Relaxed structures: Sc4InN5

A uniaxial stress strained Sc4InN5 along [110]. Positive strain is tensile. Indices refer to the conventional cell of the ordered crystal (I4/mmm). On the cubic axes of the simpler crystal in which Sc and In aren't told apart, [110] is of the type <100>. The atoms and the rest of the lattice relaxed, so that the only stress is the imposed one.

Sc4InN5 (I4/mmm), +1% uniaxial strain along [110], relaxed in PBEsol (VASP):
{"group": "Fmmm", "cell": {"a": 4.494, "b": 4.549, "c": 22.603}, "sites": [["In", "4a", 0, 0, 0], ["N", "4b", 0, 0, 0.5], ["N", "8i", 0, 0, 0.1039], ["N", "8i", 0, 0, 0.2995], ["Sc", "8i", 0, 0, 0.2009], ["Sc", "8i", 0, 0, 0.398]]}

Sc4InN5 (I4/mmm), +2% uniaxial strain along [110], relaxed in PBEsol (VASP):
{"group": "Fmmm", "cell": {"a": 4.485, "b": 4.594, "c": 22.551}, "sites": [["In", "4a", 0, 0, 0], ["N", "4b", 0, 0, 0.5], ["N", "8i", 0, 0, 0.1038], ["N", "8i", 0, 0, 0.2995], ["Sc", "8i", 0, 0, 0.2009], ["Sc", "8i", 0, 0, 0.3981]]}

Sc4InN5 (I4/mmm), +3% uniaxial strain along [110], relaxed in PBEsol (VASP):
{"group": "Fmmm", "cell": {"a": 4.476, "b": 4.64, "c": 22.502}, "sites": [["In", "4a", 0, 0, 0], ["N", "4b", 0, 0, 0.5], ["N", "8i", 0, 0, 0.1038], ["N", "8i", 0, 0, 0.2995], ["Sc", "8i", 0, 0, 0.2008], ["Sc", "8i", 0, 0, 0.3982]]}

Sc4InN5 (I4/mmm), +3% uniaxial strain along [110], other dimensions held, relaxed in PBEsol (VASP):
{"group": "Fmmm", "cell": {"a": 4.504, "b": 4.64, "c": 22.657}, "sites": [["In", "4a", 0, 0, 0], ["N", "4b", 0, 0, 0.5], ["N", "8i", 0, 0, 0.1039], ["N", "8i", 0, 0, 0.2995], ["Sc", "8i", 0, 0, 0.2009], ["Sc", "8i", 0, 0, 0.398]]}
